Relaxed structures: NbW

Films of NbW with (010) faces were cut to different thicknesses. Each has the bulk's composition, and bare surfaces. Indices refer to the conventional cell of the ordered crystal (Cmme). On the cubic axes of the simpler crystal in which Nb and W aren't told apart, (010) is of the type {110}. The in-plane lattice was held at the bulk's, and all atoms relaxed.

The (010) surface of NbW (Cmme), 4.6 Å film, relaxed in PBE (VASP):
8
Lattice="9.2084 0 0 0 3.2286 0 0 0 15.2868" pbc="T T F"
Nb 5.756 0 6.497
Nb 3.452 1.614 6.497
W 1.166 0 6.653
W 8.042 1.614 6.653
W 8.042 0 8.634
W 1.166 1.614 8.634
Nb 3.452 0 8.789
Nb 5.756 1.614 8.789

The (010) surface of NbW (Cmme), 6.9 Å film, relaxed in PBE (VASP):
12
Lattice="9.2084 0 0 0 3.2286 0 0 0 17.5735" pbc="T T F"
Nb 5.842 0 6.478
Nb 3.367 1.614 6.478
W 1.086 0 6.604
W 8.122 1.614 6.604
Nb 3.43 0 8.787
W 8.073 0 8.787
W 1.135 1.614 8.787
Nb 5.779 1.614 8.787
W 1.086 0 10.97
W 8.122 1.614 10.97
Nb 5.842 0 11.095
Nb 3.367 1.614 11.095

The (010) surface of NbW (Cmme), 9.1 Å film, relaxed in PBE (VASP):
16
Lattice="9.2084 0 0 0 3.2286 0 0 0 19.8603" pbc="T T F"
Nb 5.867 0 6.486
Nb 3.342 1.614 6.486
W 1.084 0 6.607
W 8.124 1.614 6.607
Nb 3.414 0 8.753
W 8.09 0 8.789
W 1.118 1.614 8.789
Nb 5.795 1.614 8.753
W 1.118 0 11.071
Nb 5.795 0 11.107
Nb 3.414 1.614 11.107
W 8.09 1.614 11.071
W 8.124 0 13.253
W 1.084 1.614 13.253
Nb 3.342 0 13.375
Nb 5.867 1.614 13.375
